Tetragonal Pb4C3Ge from first principles

This crystal was modelled from Si4C3Ge (P-4m2; itself made from SiC by substitution) by replacing Si by Pb.

Method
The geometry is from PBEsol (VASP, 520 eV cutoff) under symmetry constraints. Values from the machine-learned potential PET-OMAD-S follow a separate relaxation.

Computing times, on virtual CPUs of a shared server
Method | k-points | One run
PBEsol (VASP) | 10×10×4 | 5.2 min on 1 CPU
r2SCAN (VASP) | 10×10×4 | 7.5 min on 1 CPU
PET-OMAD-S | n/a | under 1 s on 1 CPU
One run is the wall time to compute the 8-atom cell from scratch, at fixed geometry with those k-points, plus any analysis of its bands, orbitals and charges, which differs between methods.

The density of states is a broadened average over interpolated bands, and can be 20% or more from the value at the Fermi level itself. The formation energy's elemental references include diamond-cubic C.

Structure
The crystal is tetragonal, P-4m2 (No. 115), with a = 3.841 Å, c = 11.634 Å. Its sites are C 2f (1/2, 1/2, 0.2761), 1d (0, 0, 1/2); Pb 2g (0, 1/2, 0.3893), 2g (1/2, 0, 0.1647); Ge 1a (0, 0, 0).

Properties
Formation energy (eV/atom): PBEsol gives 1.253, PET-OMAD-S gives 1.255
Volume per atom (Å³): PBEsol gives 21.46, PET-OMAD-S gives 21.19
Bulk modulus (GPa): PET-OMAD-S gives 69
Density of states at E_F (states/eV per atom): PBEsol gives 0.18

It has no band gap in PBEsol.

Stability
At 0 K, PET-OMAD-S finds no imaginary vibration in a supercell of 32 atoms. In PBEsol it is unstable against its elements.